Relaxed structures: Pb4SnS5

Films of Pb4SnS5 with (11-20) faces were cut to different thicknesses. Each has the bulk's composition, and bare surfaces. Indices refer to the conventional cell of the ordered crystal (R3m). On the cubic axes of the simpler crystal in which Sn and Pb aren't told apart, (11-20) is of the type {110}. The in-plane lattice was held at the bulk's, and all atoms relaxed.

Pb4SnS5 (R-3m), relaxed in PBEsol (VASP):
{"group": "R-3m", "cell": {"a": 4.15, "c": 50.84}, "sites": [["Pb", "6c", 0, 0, 0.2004], ["Pb", "6c", 0, 0, 0.3989], ["S", "3b", 0, 0, 0.5], ["S", "6c", 0, 0, 0.0992], ["S", "6c", 0, 0, 0.3017], ["Sn", "3a", 0, 0, 0]]}

The (11-20) surface of Pb4SnS5 (R-3m), 4.2 Å film, relaxed in PBEsol (VASP):
20
Lattice="17.1166 -0.0002 0 -1.0063 7.1181 0 0 0 15.075" pbc="T T F"
Pb 13.516 0.832 6.51
Pb 6.39 2.168 6.502
Pb 16.577 3.727 6.501
Pb 9.45 5.064 6.51
Sn 2.422 6.512 6.54
S 4.361 4.304 6.85
S 8.428 0.05 6.878
S 1.516 1.564 6.853
S 11.495 2.936 6.869
S 14.562 5.821 6.877
S 4.864 0.745 8.225
S 15.065 2.262 8.198
S 7.925 3.609 8.197
S 1.013 5.123 8.222
S 10.992 6.495 8.206
Sn 2.925 2.953 8.535
Pb 17.08 0.168 8.574
Pb 9.954 1.505 8.565
Pb 13.013 4.391 8.565
Pb 5.887 5.727 8.573

The (11-20) surface of Pb4SnS5 (R-3m), 6.2 Å film, relaxed in PBEsol (VASP):
30
Lattice="17.1166 -0.0002 0 -1.0063 7.1181 0 0 0 17.15" pbc="T T F"
Pb 13.364 0.944 6.621
Pb 6.279 2.34 6.555
S 11.651 2.794 6.608
Pb 16.475 3.853 6.611
Pb 9.273 5.175 6.603
S 14.711 5.652 6.592
Sn 2.272 6.707 6.613
S 7.576 7.046 6.604
S 1.682 1.402 6.674
S 4.488 4.126 6.683
Pb 17.026 0.112 8.575
S 4.871 0.818 8.575
Pb 9.935 1.532 8.575
S 15.053 2.251 8.575
Sn 2.987 2.954 8.575
S 7.879 3.62 8.575
Pb 12.996 4.388 8.575
S 1.036 5.128 8.575
Pb 5.872 5.814 8.575
S 10.947 6.476 8.575
Pb 13.364 0.944 10.529
S 1.682 1.402 10.476
S 11.651 2.794 10.542
Pb 16.475 3.853 10.539
S 4.488 4.126 10.467
Pb 9.273 5.175 10.547
Sn 2.272 6.707 10.537
S 7.576 7.046 10.546
Pb 6.279 2.34 10.595
S 14.711 5.652 10.558

The (11-20) surface of Pb4SnS5 (R-3m), 8.3 Å film, relaxed in PBEsol (VASP):
40
Lattice="17.1166 -0.0002 0 -1.0063 7.1181 0 0 0 19.225" pbc="T T F"
Pb 6.354 2.276 6.427
Pb 16.47 3.755 6.401
Pb 13.451 0.878 6.462
Pb 9.39 5.129 6.464
Sn 2.341 6.639 6.481
S 8.481 0.024 6.709
S 1.559 1.499 6.746
S 11.54 2.89 6.709
S 4.408 4.265 6.726
S 14.596 5.762 6.724
S 1.01 5.051 8.125
S 4.924 0.767 8.182
S 15.095 2.203 8.196
S 7.96 3.6 8.209
S 11.022 6.459 8.21
Sn 2.925 2.986 8.43
Pb 17.072 0.109 8.502
Pb 9.95 1.512 8.468
Pb 13.006 4.368 8.474
Pb 5.883 5.785 8.476
Pb 6.386 2.226 10.749
Pb 16.569 3.668 10.723
Pb 13.509 0.808 10.751
Pb 9.447 5.071 10.757
Sn 2.422 6.546 10.795
S 8.463 0.041 11.016
S 11.525 2.9 11.015
S 4.421 4.326 11.043
S 14.592 5.762 11.029
S 1.514 1.492 11.1
S 4.911 0.706 12.499
S 15.099 2.203 12.501
S 7.978 3.583 12.516
S 1.056 5.058 12.479
S 11.037 6.449 12.516
Sn 2.844 3.08 12.745
Pb 16.973 0.196 12.824
Pb 9.893 1.57 12.761
Pb 12.948 4.437 12.763
Pb 5.851 5.835 12.798
